Relaxed structures: Pd2AgSn4

In Pd2AgSn4, a fraction x of the Ag atoms was replaced by Cu. Every composition used one cell of 14 atoms with 2 of these sites, and the atoms and the lattice relaxed.

Pd2AgSn4 (C2/m), relaxed in PBEsol (VASP):
{"group": "C2/m", "cell": {"a": 7.529, "b": 4.357, "c": 9.556, "beta": 105.25}, "sites": [["Ag", "2a", 0, 0, 0], ["Pd", "4i", 0.0987, 0, 0.2971], ["Sn", "4i", 0.1137, 0.5, 0.8415], ["Sn", "4i", 0.2008, 0, 0.6007]]}

Pd2CuSn4 (C2/m), relaxed in PBEsol (VASP):
{"group": "C2/m", "cell": {"a": 7.423, "b": 4.284, "c": 9.339, "beta": 105.38}, "sites": [["Cu", "2a", 0, 0, 0], ["Pd", "4i", 0.0949, 0, 0.2856], ["Sn", "4i", 0.1211, 0.5, 0.8632], ["Sn", "4i", 0.2008, 0, 0.6017]]}
